Relaxed structures: Ga3TeSe2

In Ga3TeSe2, every Ga atom was replaced by Al or In. Each began in the structure of Ga3TeSe2, and the atoms and the lattice relaxed within its symmetry.

Ga3TeSe2 (C2/m), relaxed in HSE06+D3 (VASP):
{"group": "C2/m", "cell": {"a": 17.272, "b": 3.879, "c": 10.157, "beta": 106.24}, "sites": [["Ga", "4i", 0.0654, 0, 0.0872], ["Ga", "4i", 0.1371, 0.5, 0.4175], ["Ga", "4i", 0.2407, 0.5, 0.2978], ["Se", "4i", 0.0484, 0, 0.3222], ["Se", "4i", 0.151, 0.5, 0.0613], ["Te", "4i", 0.1542, 0.5, 0.6838]]}

Ga3TeSe2 (C2/m), relaxed in rev-vdW-DF2 (VASP):
{"group": "C2/m", "cell": {"a": 16.879, "b": 3.923, "c": 10.066, "beta": 104.09}, "sites": [["Ga", "4i", 0.0658, 0, 0.086], ["Ga", "4i", 0.1355, 0.5, 0.4196], ["Ga", "4i", 0.2426, 0.5, 0.2957], ["Se", "4i", 0.0451, 0, 0.3254], ["Se", "4i", 0.1549, 0.5, 0.0571], ["Te", "4i", 0.1496, 0.5, 0.6891]]}

Ga3TeSe2 (C2/m), relaxed in r2SCAN+D3(BJ) (VASP):
{"group": "C2/m", "cell": {"a": 17.038, "b": 3.879, "c": 10.102, "beta": 105.69}, "sites": [["Ga", "4i", 0.0654, 0, 0.0865], ["Ga", "4i", 0.1364, 0.5, 0.4172], ["Ga", "4i", 0.2412, 0.5, 0.2978], ["Se", "4i", 0.0471, 0, 0.3223], ["Se", "4i", 0.1523, 0.5, 0.0603], ["Te", "4i", 0.1526, 0.5, 0.6843]]}

Al3TeSe2 (C2/m), relaxed in rev-vdW-DF2 (VASP):
{"group": "C2/m", "cell": {"a": 17.267, "b": 3.898, "c": 10.211, "beta": 106.44}, "sites": [["Al", "4i", 0.0691, 0, 0.0904], ["Al", "4i", 0.1406, 0.5, 0.4235], ["Al", "4i", 0.2484, 0.5, 0.2987], ["Se", "4i", 0.0524, 0, 0.3247], ["Se", "4i", 0.155, 0.5, 0.0642], ["Te", "4i", 0.1451, 0.5, 0.6873]]}

Al3TeSe2 (C2/m), relaxed in r2SCAN+D3(BJ) (VASP):
{"group": "C2/m", "cell": {"a": 17.402, "b": 3.872, "c": 10.262, "beta": 107.6}, "sites": [["Al", "4i", 0.069, 0, 0.0908], ["Al", "4i", 0.1404, 0.5, 0.421], ["Al", "4i", 0.247, 0.5, 0.2999], ["Se", "4i", 0.0537, 0, 0.3219], ["Se", "4i", 0.1529, 0.5, 0.067], ["Te", "4i", 0.1479, 0.5, 0.6829]]}

Al3TeSe2 (C2/m), held on the lattice of Ga3TeSe2, relaxed in HSE06+D3 (VASP):
{"group": "C2/m", "cell": {"a": 17.251, "b": 3.878, "c": 10.153, "beta": 106.18}, "sites": [["Al", "4i", 0.0683, 0, 0.0923], ["Al", "4i", 0.1399, 0.5, 0.4236], ["Al", "4i", 0.2469, 0.5, 0.2984], ["Se", "4i", 0.0533, 0, 0.3265], ["Se", "4i", 0.1527, 0.5, 0.0673], ["Te", "4i", 0.1482, 0.5, 0.6876]]}

Al3TeSe2 (C2/m), held on the lattice of Ga3TeSe2, relaxed in rev-vdW-DF2 (VASP):
{"group": "C2/m", "cell": {"a": 16.879, "b": 3.923, "c": 10.066, "beta": 104.09}, "sites": [["Al", "4i", 0.0689, 0, 0.0912], ["Al", "4i", 0.1391, 0.5, 0.4264], ["Al", "4i", 0.2496, 0.5, 0.2966], ["Se", "4i", 0.0513, 0, 0.3301], ["Se", "4i", 0.1567, 0.5, 0.0641], ["Te", "4i", 0.143, 0.5, 0.6931]]}

Al3TeSe2 (C2/m), held on the lattice of Ga3TeSe2, relaxed in r2SCAN+D3(BJ) (VASP):
{"group": "C2/m", "cell": {"a": 17.031, "b": 3.88, "c": 10.103, "beta": 105.65}, "sites": [["Al", "4i", 0.069, 0, 0.091], ["Al", "4i", 0.1395, 0.5, 0.4236], ["Al", "4i", 0.2484, 0.5, 0.2979], ["Se", "4i", 0.0528, 0, 0.3261], ["Se", "4i", 0.1547, 0.5, 0.066], ["Te", "4i", 0.1455, 0.5, 0.688]]}
